Mg2Hg2SSeTe2 (Cmm2)

Mg2Hg2SSeTe2 was built from Cd4SSeTe2 (P-42m; itself made from Cd2SeTe by substitution) by replacing 50% of the Cd by Hg in an ordered pattern, then replacing Cd by Mg.

Method
The geometry is from r2SCAN (our DFT code, 500 eV cutoff) under symmetry constraints. Single-point runs followed with the hybrid HSE06 (VASP). Values from PBEsol (our DFT code) follow a separate relaxation.

Computing times, on virtual CPUs of a shared Intel Xeon server
Method | k-points | One run
r2SCAN (our DFT code) | 4×4×4 | 2.1 min on 1 CPU
PBEsol (our DFT code) | 4×4×4 | 62 s on 1 CPU
revTPSS (VASP) | 4×4×4 | not given
TASK (VASP) | 4×4×4 | not given
sX-LDA (VASP) | 2×2×2 | not given
HSE06 (VASP) | 2×2×2 | not given
One run is the wall time to compute the 8-atom cell from scratch, at fixed geometry with those k-points, plus any analysis of its bands, orbitals and charges, which differs between methods.

Spin-orbit coupling is left out of the properties listed below, though the crystal holds Hg and Te. The formation energy's elemental references include the S8 molecule.

Structure
The crystal is orthorhombic (Cmm2). Its primitive cell in extended XYZ format, in Å:
8
Lattice="0 6.2748 -0.003 0 -0.003 6.2748 6.1091 0 0" pbc="T T T"
S 0.064 3.136 3.136
Se 0.154 0 0
Hg 4.711 4.708 4.708
Hg 4.711 1.564 1.564
Mg 1.336 4.631 1.641
Mg 1.336 1.641 4.631
Te 3.008 3.137 -0.001
Te 3.008 -0.001 3.137

Properties
Property | Method and value
Band gap (eV) | r2SCAN gives 0.82, HSE06 gives 1.23, PBEsol gives 0.44
Formation energy (eV/atom) | r2SCAN gives −0.729, PBEsol gives −0.588
Volume per atom (Å³) | r2SCAN gives 30.07, PBEsol gives 29.48
Bulk modulus (GPa) | PBEsol gives 44
Harmonic-mean electron mass (m_e) | r2SCAN gives 0.114, PBEsol gives 0.071
Harmonic-mean hole mass (m_e) | r2SCAN gives 0.24, PBEsol gives 0.16

In r2SCAN the gap is direct; the valence edge is mainly Te p.

Stability
At 0 K, r2SCAN finds no imaginary vibration at the zone centre, though the machine-learned potential PET-OMAD-S finds a vibration that is very soft or unstable.